Relaxed structures: HfSiC2

One point defect at a time was put into HfSiC2: C-on-Si antisite; Hf vacancy; Si interstitial. The perfect cell has 28 atoms. Its lattice was held, and the atoms relaxed.

A neutral C-on-Si antisite in HfSiC2 (R3m), 28-atom cell, relaxed in PBEsol (GPAW):
{"group": "R3", "cell": {"a": 8.696, "c": 16.719}, "sites": [["C", "3a", 0, 0, 0.0249], ["C", "3a", 0, 0, 0.1202], ["C", "3a", 0, 0, 0.4924], ["C", "9b", 0.0396, 0.2037, 0.1551], ["C", "9b", 0.049, 0.2401, 0.6766], ["C", "9b", 0.1446, 0.7139, 0.0106], ["C", "9b", 0.1485, 0.7219, 0.4927], ["Hf", "3a", 0, 0, 0.6242], ["Hf", "9b", 0.0475, 0.2369, 0.288], ["Hf", "9b", 0.1456, 0.7117, 0.6263], ["Si", "9b", 0.0576, 0.2454, 0.7899], ["Si", "9b", 0.1388, 0.716, 0.1237]]}

A neutral Hf vacancy in HfSiC2 (R3m), 28-atom cell, spin-polarized, relaxed in PBEsol (GPAW):
{"group": "R3", "cell": {"a": 8.696, "c": 16.719}, "sites": [["C", "3a", 0, 0, 0.4378], ["C", "3a", 0, 0, 0.9075], ["C", "9b", 0.0403, 0.2172, 0.1094], ["C", "9b", 0.046, 0.2379, 0.5857], ["C", "9b", 0.1387, 0.7139, 0.9228], ["C", "9b", 0.1496, 0.7257, 0.437], ["Hf", "9b", 0.0604, 0.249, 0.7187], ["Hf", "9b", 0.1438, 0.7238, 0.0545], ["Si", "3a", 0, 0, 0.5513], ["Si", "9b", 0.0461, 0.2328, 0.221], ["Si", "9b", 0.143, 0.7172, 0.5512]]}

A neutral Si interstitial in HfSiC2 (R3m), 28-atom cell, relaxed in PBEsol (GPAW):
{"group": "R3", "cell": {"a": 8.696, "c": 16.719}, "sites": [["C", "3a", 0, 0, 0.4782], ["C", "3a", 0, 0, 0.9953], ["C", "9b", 0.0421, 0.2316, 0.1427], ["C", "9b", 0.0593, 0.2409, 0.6655], ["C", "9b", 0.1468, 0.7115, 0.4805], ["C", "9b", 0.1584, 0.709, 0.0045], ["Hf", "3a", 0, 0, 0.6113], ["Hf", "9b", 0.05, 0.2574, 0.2723], ["Hf", "9b", 0.1271, 0.6984, 0.6143], ["Si", "3a", 0, 0, 0.1085], ["Si", "3a", 0, 0, 0.3701], ["Si", "9b", 0.0453, 0.2348, 0.7778], ["Si", "9b", 0.125, 0.7163, 0.1222]]}
